Relaxed structures: P3N5

In P3N5, one N atom in 20 (site 2 of 3) was replaced by C, O or As. All runs used one cell of 32 atoms, in which the atoms and the lattice relaxed.

P3N5 (C2/c), relaxed in r2SCAN+D3(BJ)-ATM:
{"group": "C2/c", "cell": {"a": 8.115, "b": 5.847, "c": 9.164, "beta": 115.82}, "sites": [["N", "4a", 0, 0, 0], ["N", "8f", 0.1334, 0.3598, 0.1933], ["N", "8f", 0.1444, 0.3565, 0.9007], ["P", "4e", 0, 0.4812, 0.25], ["P", "8f", 0.1346, 0.2038, 0.0557]]}

C substituting for N (site 2 of 3) in P3N5 (C2/c), 1 in 20, spin-polarized, relaxed in HSE06:
32
Lattice="-0.0095 5.8762 0.0213 8.1439 -0.0131 -0.0065 -0.0622 -2.968 -8.2864" pbc="T T T"
N 3.96 -0.052 -8.252
P 4.853 -1.236 -7.809
P 0.809 1.753 -7.849
N 2.434 2.066 -7.47
N 6.464 -0.883 -7.426
N 0.231 0.787 -6.771
N 4.288 -2.144 -6.677
P 7.087 0.094 -6.224
P 2.991 2.985 -6.197
N 5.84 0.862 -5.703
N 1.659 3.636 -5.706
N 7.674 -0.867 -4.992
N 3.595 2.036 -4.969
P 1.134 -1.268 -4.63
P 5.222 1.754 -4.586
N 2.092 -0.112 -4.25
N 6.017 2.993 -4.101
P 2.909 1.093 -3.713
P 6.943 4.157 -3.669
N 4.536 0.834 -3.319
N 0.405 3.782 -3.305
N 6.436 -0.767 -2.565
C 2.205 1.837 -2.414
P 5.109 -0.11 -2.068
P 0.946 2.848 -2.026
N 3.835 4.979 -1.595
N 7.743 2.218 -1.527
N 1.577 3.854 -0.859
N 5.633 0.84 -0.799
P 3.199 4.134 -0.452
P 7.243 1.224 -0.428
N 0.019 0.064 -0.003

C substituting for N (site 2 of 3) in P3N5 (C2/c), 1 in 20, spin-polarized, relaxed in PBEsol:
32
Lattice="-0.0106 5.8774 0.0192 8.1814 -0.0146 -0.0168 -0.0515 -2.9656 -8.3158" pbc="T T T"
N -0.035 -2.895 -8.313
N 3.966 -0.063 -8.274
P 0.826 1.76 -7.877
P 4.884 -1.237 -7.833
N 6.505 -0.864 -7.47
N 2.463 2.084 -7.516
N 0.264 0.789 -6.777
N 4.344 -2.147 -6.675
P 7.131 0.107 -6.256
P 3.016 2.992 -6.226
N 1.658 3.641 -5.762
N 5.863 0.875 -5.75
N 7.712 -0.86 -5.017
N 3.608 2.044 -4.986
P 1.143 -1.274 -4.658
P 5.246 1.761 -4.612
N 2.118 -0.12 -4.277
N 6.03 3.008 -4.109
P 2.923 1.098 -3.714
P 6.982 4.163 -3.684
N 4.564 0.823 -3.343
N 0.415 3.767 -3.331
N 6.499 -0.752 -2.56
C 2.228 1.82 -2.399
P 5.139 -0.118 -2.082
P 0.958 2.832 -2.042
N 7.761 2.222 -1.565
N 3.85 4.959 -1.636
N 1.576 3.852 -0.869
N 5.652 0.832 -0.802
P 3.209 4.129 -0.472
P 7.273 1.228 -0.446

C substituting for N (site 2 of 3) in P3N5 (C2/c), 1 in 20, spin-polarized, relaxed in r2SCAN:
32
Lattice="-0.0107 5.8715 0.0195 8.1523 -0.0148 -0.0107 -0.0575 -2.9631 -8.2925" pbc="T T T"
N 3.954 -0.058 -8.248
P 0.815 1.757 -7.861
P 4.858 -1.234 -7.808
N 2.446 2.078 -7.492
N 6.474 -0.871 -7.434
N 0.249 0.788 -6.774
N 4.308 -2.139 -6.662
P 7.102 0.105 -6.233
P 2.997 2.984 -6.206
N 5.851 0.879 -5.716
N 1.65 3.626 -5.729
N 7.686 -0.859 -4.999
N 3.596 2.037 -4.973
P 1.139 -1.275 -4.642
P 5.228 1.761 -4.59
N 2.115 -0.127 -4.269
N 6.006 3.008 -4.095
P 2.91 1.088 -3.713
P 6.951 4.163 -3.673
N 4.543 0.831 -3.322
N 0.407 3.768 -3.317
N 6.466 -0.747 -2.562
C 2.198 1.809 -2.406
P 5.12 -0.113 -2.071
P 0.945 2.836 -2.032
N 3.847 4.951 -1.62
N 7.737 2.222 -1.537
N 1.577 3.849 -0.87
N 5.633 0.832 -0.794
P 3.204 4.127 -0.463
P 7.248 1.226 -0.431
N 0.018 0.068 -0.002

C substituting for N (site 2 of 3) in P3N5 (C2/c), 1 in 20, spin-polarized, relaxed in r2SCAN+D3(BJ)-ATM:
32
Lattice="-0.011 5.8533 0.0186 8.1332 -0.0152 -0.0164 -0.0513 -2.9527 -8.2684" pbc="T T T"
N 3.939 -0.063 -8.22
P 4.851 -1.229 -7.78
P 0.822 1.755 -7.841
N 2.453 2.083 -7.485
N 6.465 -0.859 -7.419
N 0.267 0.787 -6.749
N 4.31 -2.123 -6.624
P 7.093 0.116 -6.22
P 2.993 2.98 -6.191
N 5.845 0.898 -5.714
N 1.638 3.615 -5.733
N 7.668 -0.849 -4.987
N 3.582 2.034 -4.957
P 1.138 -1.274 -4.636
P 5.216 1.764 -4.58
N 2.121 -0.138 -4.263
N 5.978 3.014 -4.074
P 2.907 1.079 -3.7
P 6.94 4.154 -3.663
N 4.54 0.824 -3.319
N 0.411 3.744 -3.318
N 6.472 -0.737 -2.545
C 2.194 1.784 -2.386
P 5.114 -0.119 -2.069
P 0.942 2.817 -2.03
N 3.844 4.914 -1.639
N 7.709 2.214 -1.547
N 1.57 3.837 -0.875
N 5.612 0.823 -0.787
P 3.196 4.11 -0.473
P 7.226 1.223 -0.436
N 0.016 0.07 0.001

O substituting for N (site 2 of 3) in P3N5 (C2/c), 1 in 20, spin-polarized, relaxed in HSE06:
32
Lattice="0.0063 5.8928 0.0441 8.1719 0.0089 0.0831 -0.1609 -3.0081 -8.2631" pbc="T T T"
N -0.071 -2.914 -8.219
P 0.74 1.72 -7.758
P 4.79 -1.323 -7.739
N 6.387 -0.89 -7.363
N 2.36 1.95 -7.305
N 0.079 0.746 -6.757
N 4.253 -2.281 -6.633
P 6.967 0.074 -6.134
P 2.953 2.918 -6.065
N 5.707 0.824 -5.629
N 1.66 3.681 -5.646
N 7.579 -0.909 -4.933
N 3.533 2.032 -4.778
P 1.041 -1.201 -4.678
P 5.163 1.724 -4.463
N 1.832 0.115 -4.43
N 6.047 2.926 -4.019
P 6.924 4.118 -3.58
P 2.824 0.979 -3.539
N 0.385 3.833 -3.296
N 4.558 0.816 -3.191
O 2.254 2.342 -2.6
N 6.421 -0.875 -2.451
P 5.147 -0.124 -1.969
P 0.966 2.967 -2.031
N 7.927 2.153 -1.461
N 3.881 5.051 -1.386
N 1.605 3.882 -0.81
N 5.73 0.845 -0.747
P 7.322 1.24 -0.339
P 3.233 4.11 -0.339
N 3.992 2.814 0.049

O substituting for N (site 2 of 3) in P3N5 (C2/c), 1 in 20, spin-polarized, relaxed in PBEsol:
32
Lattice="0.0116 5.9073 0.0584 8.2108 0.0164 0.0678 -0.1485 -3.0355 -8.3044" pbc="T T T"
N -0.077 -2.951 -8.227
P 4.82 -1.329 -7.786
P 0.759 1.696 -7.777
N 6.427 -0.899 -7.404
N 2.39 1.946 -7.34
N 0.129 0.689 -6.771
N 4.273 -2.275 -6.659
P 7.011 0.074 -6.176
P 2.969 2.921 -6.095
N 5.744 0.863 -5.712
N 1.64 3.649 -5.68
N 7.607 -0.894 -4.944
N 3.562 2.035 -4.804
P 1.042 -1.231 -4.71
N 1.877 0.076 -4.478
P 5.209 1.73 -4.504
N 6.072 2.944 -4.032
P 2.866 0.957 -3.587
P 6.964 4.128 -3.57
N 0.399 3.818 -3.301
N 4.622 0.783 -3.247
O 2.297 2.336 -2.567
N 6.489 5.001 -2.352
P 5.183 -0.128 -1.983
P 0.987 2.958 -2.024
N 7.963 2.158 -1.478
N 3.867 5.11 -1.415
N 5.752 0.85 -0.755
N 1.611 3.899 -0.806
P 3.248 4.145 -0.353
P 7.355 1.249 -0.342
N 4.028 2.849 0.023

O substituting for N (site 2 of 3) in P3N5 (C2/c), 1 in 20, spin-polarized, relaxed in r2SCAN:
32
Lattice="0.0065 5.892 0.0435 8.1812 0.0091 0.08 -0.1579 -3.0068 -8.27" pbc="T T T"
N -0.062 -2.9 -8.216
P 0.742 1.725 -7.761
P 4.795 -1.326 -7.746
N 6.394 -0.875 -7.381
N 2.369 1.952 -7.312
N 0.084 0.751 -6.757
N 4.275 -2.286 -6.63
P 6.974 0.08 -6.144
P 2.964 2.921 -6.07
N 1.665 3.686 -5.662
N 5.705 0.825 -5.641
N 7.586 -0.908 -4.946
N 3.539 2.038 -4.778
P 1.045 -1.199 -4.689
P 5.17 1.722 -4.465
N 1.829 0.124 -4.442
N 6.055 2.923 -4.016
P 6.933 4.119 -3.586
P 2.824 0.98 -3.541
N 0.39 3.826 -3.306
N 4.561 0.809 -3.194
O 2.271 2.349 -2.592
N 6.444 -0.87 -2.449
P 5.157 -0.131 -1.971
P 0.969 2.967 -2.035
N 7.932 2.15 -1.481
N 3.891 5.037 -1.393
N 1.602 3.885 -0.812
N 5.736 0.839 -0.75
P 7.332 1.245 -0.346
P 3.236 4.104 -0.341
N 3.975 2.794 0.048

O substituting for N (site 2 of 3) in P3N5 (C2/c), 1 in 20, spin-polarized, relaxed in r2SCAN+D3(BJ)-ATM:
32
Lattice="0.0086 5.8632 0.0401 8.1709 0.012 0.0752 -0.1542 -2.9876 -8.2456" pbc="T T T"
N -0.02 -2.85 -8.211
P 4.799 -1.326 -7.722
P 0.751 1.734 -7.738
N 6.393 -0.855 -7.375
N 2.378 1.944 -7.287
N 0.067 0.79 -6.726
N 4.299 -2.286 -6.597
P 6.958 0.095 -6.134
P 2.974 2.917 -6.05
N 1.686 3.71 -5.669
N 5.669 0.807 -5.637
N 7.575 -0.896 -4.944
P 1.045 -1.168 -4.684
N 3.532 2.044 -4.748
P 5.161 1.71 -4.454
N 1.79 0.173 -4.425
N 6.069 2.897 -4.023
P 6.937 4.095 -3.59
P 2.818 0.979 -3.518
N 0.407 3.809 -3.313
N 4.561 0.802 -3.18
O 2.27 2.314 -2.563
N 6.447 -0.875 -2.443
P 5.155 -0.145 -1.968
P 0.964 2.953 -2.034
N 7.897 2.156 -1.509
N 3.892 4.99 -1.398
N 1.596 3.857 -0.805
N 5.734 0.818 -0.744
P 7.325 1.248 -0.362
P 3.232 4.07 -0.339
N 3.954 2.752 0.048

As substituting for N (site 2 of 3) in P3N5 (C2/c), 1 in 20, relaxed in HSE06:
32
Lattice="-0.0236 5.879 0.0926 8.1839 -0.0327 -0.0274 -0.0343 -3.0701 -8.3847" pbc="T T T"
N 8.122 -2.959 -8.402
N 4.005 -0.029 -8.124
P 4.855 -1.305 -7.879
P 0.798 1.719 -7.928
N 2.432 2.015 -7.554
N 6.454 -0.987 -7.471
N 0.243 0.667 -6.915
N 4.276 -2.244 -6.781
P 7.134 0.03 -6.322
P 2.977 2.865 -6.241
N 5.994 0.928 -5.781
N 1.607 3.415 -5.709
N 7.716 -0.955 -5.088
N 3.639 1.922 -5.029
P 1.134 -1.401 -4.771
N 2.166 -0.256 -4.564
P 5.287 1.705 -4.637
N 5.976 2.975 -4.046
P 2.985 0.865 -3.87
P 6.968 4.11 -3.651
N 4.643 0.631 -3.478
N 0.407 3.705 -3.328
N 6.561 -0.801 -2.579
P 5.205 -0.158 -2.108
P 0.871 2.891 -1.954
As 2.47 1.456 -1.84
N 3.92 4.914 -1.572
N 7.66 2.39 -1.425
N 1.549 3.961 -0.858
N 5.621 0.878 -0.833
P 7.215 1.288 -0.407
P 3.195 4.161 -0.411

As substituting for N (site 2 of 3) in P3N5 (C2/c), 1 in 20, relaxed in PBEsol:
32
Lattice="-0.0229 5.8736 0.0906 8.2262 -0.0314 -0.0331 -0.0292 -3.064 -8.406" pbc="T T T"
N 8.172 -2.949 -8.431
N 4.036 -0.016 -8.13
P 4.887 -1.303 -7.895
P 0.811 1.719 -7.95
N 2.456 2.027 -7.589
N 6.494 -0.975 -7.497
N 0.268 0.657 -6.925
N 4.32 -2.243 -6.775
P 7.175 0.044 -6.344
P 2.993 2.869 -6.26
N 6.021 0.954 -5.823
N 1.596 3.408 -5.753
N 7.752 -0.94 -5.1
N 3.651 1.936 -5.03
P 1.138 -1.398 -4.794
P 5.312 1.715 -4.655
N 2.184 -0.25 -4.604
N 5.989 2.99 -4.04
P 2.998 0.863 -3.867
P 7.01 4.113 -3.654
N 4.675 0.62 -3.5
N 0.417 3.691 -3.346
N 6.623 -0.785 -2.564
P 5.237 -0.159 -2.119
P 0.888 2.867 -1.969
As 2.49 1.414 -1.808
N 3.929 4.904 -1.612
N 7.689 2.398 -1.455
N 1.56 3.947 -0.869
N 5.645 0.874 -0.836
P 7.252 1.292 -0.422
P 3.212 4.152 -0.428

As substituting for N (site 2 of 3) in P3N5 (C2/c), 1 in 20, relaxed in r2SCAN:
32
Lattice="-0.0276 5.8749 0.0894 8.192 -0.0381 -0.0315 -0.0281 -3.0632 -8.3929" pbc="T T T"
N 8.125 -2.96 -8.402
N 4.002 -0.021 -8.116
P 4.857 -1.297 -7.879
P 0.8 1.721 -7.944
N 2.44 2.032 -7.579
N 6.46 -0.977 -7.477
N 0.265 0.656 -6.929
N 4.289 -2.233 -6.768
P 7.152 0.038 -6.333
P 2.979 2.864 -6.251
N 6.023 0.958 -5.795
N 1.595 3.391 -5.72
N 7.728 -0.952 -5.097
N 3.645 1.917 -5.042
P 1.14 -1.41 -4.782
N 2.189 -0.273 -4.597
P 5.298 1.711 -4.643
N 5.956 2.991 -4.031
P 2.989 0.855 -3.885
P 6.971 4.116 -3.655
N 4.654 0.619 -3.493
N 0.403 3.696 -3.337
N 6.592 -0.781 -2.575
P 5.216 -0.161 -2.114
P 0.868 2.882 -1.961
As 2.452 1.428 -1.854
N 3.932 4.884 -1.598
N 7.661 2.39 -1.425
N 1.55 3.959 -0.874
N 5.617 0.874 -0.832
P 7.217 1.285 -0.406
P 3.199 4.159 -0.421

As substituting for N (site 2 of 3) in P3N5 (C2/c), 1 in 20, relaxed in r2SCAN+D3(BJ)-ATM:
32
Lattice="-0.0299 5.8534 0.0849 8.1726 -0.0411 -0.0358 -0.0224 -3.046 -8.3682" pbc="T T T"
N 8.107 -2.948 -8.377
N 3.993 -0.014 -8.086
P 0.805 1.721 -7.926
P 4.849 -1.287 -7.85
N 2.445 2.039 -7.574
N 6.45 -0.964 -7.458
N 0.283 0.654 -6.907
N 4.288 -2.211 -6.728
P 7.144 0.049 -6.318
P 2.973 2.859 -6.238
N 6.021 0.982 -5.791
N 1.579 3.372 -5.719
N 7.71 -0.941 -5.083
N 3.634 1.913 -5.03
P 1.137 -1.408 -4.774
N 2.196 -0.282 -4.595
P 5.286 1.715 -4.634
N 5.926 2.996 -4.011
P 2.986 0.846 -3.877
P 6.956 4.108 -3.646
N 4.65 0.613 -3.491
N 0.402 3.677 -3.336
N 6.595 -0.767 -2.558
P 5.207 -0.165 -2.111
P 0.863 2.862 -1.963
As 2.444 1.411 -1.848
N 3.924 4.843 -1.621
N 7.633 2.374 -1.436
N 1.543 3.941 -0.88
N 5.594 0.864 -0.825
P 7.194 1.276 -0.409
P 3.19 4.138 -0.433
